Trigonal Co3PdFe3 from first principles

This crystal was derived from Co3PdNi3 (R3; itself made from Ni by substitution) by replacing Ni by Fe.

How was it computed?
PBEsol: plane-wave DFT (VASP), gave the structure
PET-OMat-S: machine-learned potential, relaxed for itself

Computing times, on virtual CPUs of a shared server
Method | k-points | One run
PBEsol (VASP) | 9×9×9 | 3.5 min on 8 CPUs
PET-OMat-S | n/a | under 1 s on 1 CPU
One run is the wall time to compute the 7-atom cell from scratch, at fixed geometry with those k-points, plus any analysis of its bands, orbitals and charges, which differs between methods.

The density of states is a broadened average over interpolated bands, and can be 20% or more from the value at the Fermi level itself. The spins were started parallel, and another order may lie lower.

Where are the atoms?
The crystal is trigonal, R3 (No. 146, hexagonal axes), with a = 6.686 Å, c = 6.227 Å. Its sites are Co 9b (0.1028, 0.6276, 0.328); Fe 9b (0.1422, 0.4256, 0.006); Pd 3a (0, 0, 0.998).

What is known of its stability?
At 0 K, PET-OMat-S finds no imaginary vibration in a supercell of 56 atoms. In PBEsol it is unstable against its elements.

What does the calculation predict?
Property | PBEsol | PET-OMat-S
Formation energy (eV/atom) | 0.072 | 0.053
Spin moment per atom (μB) | 1.85 | n/a
Volume per atom (Å³) | 11.48 | 11.99
Bulk modulus (GPa) | n/a | 156
Density of states at E_F (states/eV per atom) | 0.87 | n/a

It has no band gap in PBEsol, and the states at the Fermi level are mainly Co d and Fe d.